CrMnAs2 (Pnnm)

The starting structure is that of CrAs (P6_3/mmc), with 1/2 of the Cr replaced by Mn in one ordered arrangement.

Structure relaxed by PBEsol in our DFT code. Also run on that structure: r2SCAN (our DFT code) and LDA (VASP). Relaxed separately: the machine-learned potential SevenNet-l3i5.

Computing times, on virtual CPUs of a shared Intel Xeon (Granite Rapids) server
Method | k-points | One run
PBEsol (our DFT code) | 7×6×11 | 2.8 min on 2 CPUs
LDA (VASP) | 7×6×11 | not given
r2SCAN (our DFT code) | 7×6×11 | 3.6 min on 2 CPUs
SevenNet-l3i5 | n/a | under 1 s on 1 CPU
One run is the wall time to compute the 8-atom cell from scratch, at fixed geometry with those k-points, plus any analysis of its bands, orbitals and charges, which differs between methods.

A machine-learned potential finds that this structure, once disturbed, distorts and gains at least 29 meV per atom. The formation energy's elemental references include antiferromagnetic fcc Mn. The density of states is a broadened average over interpolated bands, and can be 20% or more from the value at the Fermi level itself. Bulk CrMnAs2 was computed with parallel spins. At its relaxed geometry under PBEsol, the lower of two antiparallel starts ends about 40 meV per magnetic atom higher, and no other order was tried.

{"space_group": "Pnnm (No. 58)", "abc_angstrom": [5.394, 6.233, 3.576], "angles": [90, 90, 90], "sites": [["Cr", "2a", 0, 0, 0], ["Mn", "2d", 0.5, 0, 0], ["As", "4g", 0.2484, 0.3324, 0]]}

At 0 K, SevenNet-l3i5 finds it unstable, with imaginary vibration at the zone centre (down to 70i cm⁻¹).

Formation energy (eV/atom): PBEsol gives −0.194, SevenNet-l3i5 gives −0.260
Spin moment per atom (μB): PBEsol gives 1.17, r2SCAN gives 1.49, LDA gives 1.06
Volume per atom (Å³): PBEsol gives 15.03, SevenNet-l3i5 gives 16.31
Bulk modulus (GPa): SevenNet-l3i5 gives 87
Density of states at E_F (states/eV per atom): PBEsol gives 0.64, r2SCAN gives 0.48, LDA gives 0.74

It has no band gap in PBEsol, and the states at the Fermi level are mainly Mn d and Cr d.